Crystal record: Bi4O3Te3 (C2)

Bi4O3Te3 was derived from Sb4O3S3 (C2; itself made from Au2O3 by substitution) by replacing Sb by Bi, then replacing S by Te.

PBE+D3(BJ): plane-wave DFT (our DFT code), gave the structure
r2SCAN+D3(BJ)-ATM: meta-GGA DFT (our DFT code), relaxed for itself
PBE+D3: plane-wave DFT (VASP), at the PBE+D3(BJ) geometry

Computing times, on virtual CPUs of a shared Intel Xeon (Granite Rapids) server
Method | k-points | One run
PBE+D3(BJ) (our DFT code) | 10×10×4 | 6.4 min on 2 CPUs
PBE+D3 (VASP) | 10×10×4 | not given
r2SCAN+D3(BJ)-ATM (our DFT code) | 10×10×4 | 2 min on 4 CPUs
One run is the wall time to compute the 10-atom cell from scratch, at fixed geometry with those k-points, plus any analysis of its bands, orbitals and charges, which differs between methods.

A machine-learned potential finds that this structure, once disturbed, distorts and gains at least 76 meV per atom. The density of states is a broadened average over interpolated bands, and can be 20% or more from the value at the Fermi level itself. Spin-orbit coupling is left out of the properties listed below, though the crystal holds Bi and Te.

data_Bi4O3Te3
_symmetry_space_group_name_H-M 'C2'
_symmetry_Int_Tables_number 5
_cell_length_a 12.609
_cell_length_b 4.078
_cell_length_c 11.862
_cell_angle_alpha 90
_cell_angle_beta 121.6
_cell_angle_gamma 90
loop_
_atom_site_label
_atom_site_fract_x
_atom_site_fract_y
_atom_site_fract_z
O1 0 0.7929 0.5
O2 0.3195 0.8663 0.1005
Te1 0 0.8518 0
Te2 0.2873 0.3832 0.6613
Bi1 0.2222 0.4113 0.1023
Bi2 0.0583 0.449 0.3959

Property | Method and value
Band gap (eV) | PBE+D3(BJ) gives 0.02, r2SCAN+D3(BJ)-ATM gives 0.76, PBE+D3 gives 0.00
Formation energy (eV/atom) | PBE+D3(BJ) gives −0.522, r2SCAN+D3(BJ)-ATM gives −0.565
Volume per atom (Å³) | PBE+D3(BJ) gives 25.97, r2SCAN+D3(BJ)-ATM gives 27.93
Density of states at E_F (states/eV per atom) | PBE+D3 gives 0.06
Highest phonon at Γ (cm⁻¹) | PBE+D3(BJ) gives 409

At 0 K, PBE+D3(BJ) finds a vibration that is very soft or unstable.